Relaxed structures: WS2

In WS2, a fraction x of the S atoms was replaced by Te. Every composition used one cell of 9 atoms with 6 of these sites, and the atoms and the lattice relaxed.

WS2 (R3m), relaxed in optPBE-vdW (VASP):
{"group": "R3m", "cell": {"a": 3.204, "c": 19.134}, "sites": [["S", "3a", 0, 0, 0.5835], ["S", "3a", 0, 0, 0.7485], ["W", "3a", 0, 0, 0.9993]]}

W3Te2S4 (P1), relaxed in rVV10 (our DFT code):
9
Lattice="-0.0009 5.721 -0.4014 4.9825 -2.8616 0.1716 -1.6212 -0.4859 -6.7594" pbc="T T T"
S 0.041 0.575 -5.373
S 3.379 0.576 -5.312
Te 1.71 3.465 -5.073
Te 1.65 0.811 -2.078
S -0.019 3.705 -1.839
S 3.32 -2.007 -1.377
W -0.001 5.685 -0.413
W 1.629 2.88 -0.233
W 3.352 0.02 -0.028

W3Te4S2 (P1), relaxed in rVV10 (our DFT code):
9
Lattice="0.001 5.9776 -0.1261 5.1957 -2.9885 -0.0318 -1.6023 -0.8489 -7.0165" pbc="T T T"
S 1.892 3.171 -5.698
Te 3.611 0.188 -5.364
Te 0.185 0.183 -5.096
Te 3.411 -2.042 -2.024
Te -0.019 3.946 -1.882
S 1.705 0.972 -1.547
W 3.348 -0.068 -0.085
W 1.848 2.924 -0.097
W 0.001 0.138 -0.018

W3Te4S2 (P1), relaxed in optPBE-vdW (VASP):
9
Lattice="0.0003 5.9597 -0.1316 5.1744 -2.9801 -0.0315 -1.5946 -0.8434 -7.1864" pbc="T T T"
S 1.885 3.165 -5.878
Te 3.603 0.191 -5.543
Te 0.18 0.189 -5.28
Te 3.402 -2.036 -2.012
Te -0.024 3.933 -1.88
S 1.697 0.965 -1.544
W 3.337 -0.066 -0.083
W 1.838 2.916 -0.105
W 0.001 0.134 -0.018

W3Te4S2 (P1), relaxed in optB88-vdW (SIESTA):
9
Lattice="0.0007 5.9726 -0.1289 5.1888 -2.9865 -0.0432 -1.583 -0.8458 -7.0657" pbc="T T T"
S 1.909 3.171 -5.759
Te 3.629 0.189 -5.432
Te 0.205 0.188 -5.142
Te 3.403 -2.04 -2.04
Te -0.024 3.942 -1.878
S 1.699 0.969 -1.551
W 3.336 -0.072 -0.091
W 1.854 2.916 -0.106
W 0.001 0.147 -0.018

W3Te5S (Cm), relaxed in r2SCAN+rVV10 (our DFT code):
{"group": "Cm", "cell": {"a": 6.024, "b": 10.428, "c": 7.368, "beta": 105.16}, "sites": [["S", "2a", 0.4307, 0.5, 0.7845], ["Te", "2a", 0.083, 0, 0.2638], ["Te", "4b", 0.0777, 0.3338, 0.2411], ["Te", "4b", 0.4166, 0.1668, 0.7386], ["W", "2a", 0.3126, 0, 0.9914], ["W", "4b", 0.3395, 0.3419, 0.9913]]}

W3Te5S (Cm), relaxed in rVV10 (our DFT code):
{"group": "Cm", "cell": {"a": 6.123, "b": 10.597, "c": 7.363, "beta": 105.39}, "sites": [["S", "2a", 0.4297, 0.5, 0.781], ["Te", "2a", 0.0841, 0, 0.2694], ["Te", "4b", 0.0791, 0.3339, 0.2453], ["Te", "4b", 0.4153, 0.1668, 0.7338], ["W", "2a", 0.3118, 0, 0.9911], ["W", "4b", 0.3398, 0.3421, 0.991]]}

WTe2 (R3m), relaxed in optPBE-vdW (VASP):
{"group": "R3m", "cell": {"a": 3.589, "c": 21.939}, "sites": [["Te", "3a", 0, 0, 0.2511], ["Te", "3a", 0, 0, 0.417], ["W", "3a", 0, 0, 0.0007]]}

WTe2 (started in R3m), relaxed in optB88-vdW (SIESTA):
{"group": "Cm", "cell": {"a": 6.245, "b": 3.606, "c": 7.461, "beta": 106.22}, "sites": [["Te", "2a", 0.2489, 0, 0.7469], ["Te", "2a", 0.4192, 0, 0.2573], ["W", "2a", 0.0006, 0, 0.0019]]}
